Relaxed structures: Ag2AlGaS2Te2

In Ag2AlGaS2Te2, every Ga atom was replaced by Sc or In. Each began in the structure of Ag2AlGaS2Te2, and the atoms and the lattice relaxed within its symmetry.

Ag2AlGaS2Te2 (C2), relaxed in PBEsol (VASP):
{"group": "C2", "cell": {"a": 8.443, "b": 11.199, "c": 5.805, "beta": 133.38}, "sites": [["Ag", "2a", 0, 0.842, 0], ["Ag", "2b", 0, 0.6522, 0.5], ["Al", "2b", 0, 0.1397, 0.5], ["Ga", "2a", 0, 0.3676, 0], ["S", "4c", 0.2051, 0.249, 0.4537], ["Te", "4c", 0.2461, 0.0002, 0.9938]]}

Ag2AlGaS2Te2 (C2), relaxed in r2SCAN (VASP):
{"group": "C2", "cell": {"a": 8.597, "b": 11.108, "c": 5.881, "beta": 133.09}, "sites": [["Ag", "2a", 0, 0.8427, 0], ["Ag", "2b", 0, 0.6524, 0.5], ["Al", "2b", 0, 0.1398, 0.5], ["Ga", "2a", 0, 0.3667, 0], ["S", "4c", 0.197, 0.2488, 0.4468], ["Te", "4c", 0.2468, 0.0004, 0.9876]]}

Ag2ScAlS2Te2 (C2), relaxed in PBEsol (VASP):
{"group": "C2", "cell": {"a": 8.248, "b": 11.657, "c": 5.87, "beta": 132.55}, "sites": [["Ag", "2a", 0, 0.3914, 0], ["Ag", "2b", 0, 0.0953, 0.5], ["Al", "2b", 0, 0.6171, 0.5], ["S", "4c", 0.2235, 0.5023, 0.4998], ["Sc", "2a", 0, 0.9059, 0], ["Te", "4c", 0.2426, 0.7428, 0.9972]]}

Ag2ScAlS2Te2 (C2), relaxed in r2SCAN (VASP):
{"group": "C2", "cell": {"a": 8.448, "b": 11.695, "c": 6.068, "beta": 133.8}, "sites": [["Ag", "2a", 0, 0.3939, 0], ["Ag", "2b", 0, 0.0993, 0.5], ["Al", "2b", 0, 0.6141, 0.5], ["S", "4c", 0.2262, 0.5034, 0.5108], ["Sc", "2a", 0, 0.9006, 0], ["Te", "4c", 0.2391, 0.7426, 0.9858]]}

Ag2AlInS2Te2 (C2), relaxed in PBEsol (VASP):
{"group": "C2", "cell": {"a": 8.519, "b": 11.586, "c": 5.934, "beta": 133.72}, "sites": [["Ag", "2a", 0, 0.8415, 0], ["Ag", "2b", 0, 0.6463, 0.5], ["Al", "2b", 0, 0.1407, 0.5], ["In", "2a", 0, 0.3701, 0], ["S", "4c", 0.2186, 0.2442, 0.4813], ["Te", "4c", 0.2302, 0.0064, 0.9893]]}

Ag2AlInS2Te2 (C2), relaxed in r2SCAN (VASP):
{"group": "C2", "cell": {"a": 8.684, "b": 11.531, "c": 6.002, "beta": 133.49}, "sites": [["Ag", "2a", 0, 0.8414, 0], ["Ag", "2b", 0, 0.6463, 0.5], ["Al", "2b", 0, 0.141, 0.5], ["In", "2a", 0, 0.37, 0], ["S", "4c", 0.2101, 0.2442, 0.4748], ["Te", "4c", 0.2309, 0.0065, 0.9837]]}

Ag2ScAlS2Te2 (C2), held on the lattice of Ag2AlGaS2Te2, relaxed in HSE06 (VASP):
{"group": "C2", "cell": {"a": 8.633, "b": 11.129, "c": 5.926, "beta": 133.29}, "sites": [["Ag", "2a", 0, 0.8521, 0], ["Ag", "2b", 0, 0.6577, 0.5], ["Al", "2b", 0, 0.1347, 0.5], ["S", "4c", 0.2116, 0.2453, 0.4861], ["Sc", "2a", 0, 0.353, 0], ["Te", "4c", 0.2454, 0.0059, 0.9911]]}

Ag2ScAlS2Te2 (C2), held on the lattice of Ag2AlGaS2Te2, relaxed in PBEsol (VASP):
{"group": "C2", "cell": {"a": 8.443, "b": 11.199, "c": 5.805, "beta": 133.38}, "sites": [["Ag", "2a", 0, 0.8545, 0], ["Ag", "2b", 0, 0.6681, 0.5], ["Al", "2b", 0, 0.1297, 0.5], ["S", "4c", 0.22, 0.2441, 0.4982], ["Sc", "2a", 0, 0.3487, 0], ["Te", "4c", 0.245, 0.5054, 0.9911]]}

Ag2ScAlS2Te2 (C2), held on the lattice of Ag2AlGaS2Te2, relaxed in r2SCAN (VASP):
{"group": "C2", "cell": {"a": 8.596, "b": 11.108, "c": 5.88, "beta": 133.08}, "sites": [["Ag", "2a", 0, 0.8497, 0], ["Ag", "2b", 0, 0.6647, 0.5], ["Al", "2b", 0, 0.1325, 0.5], ["S", "4c", 0.2129, 0.2443, 0.4887], ["Sc", "2a", 0, 0.3528, 0], ["Te", "4c", 0.2474, 0.0058, 0.9978]]}
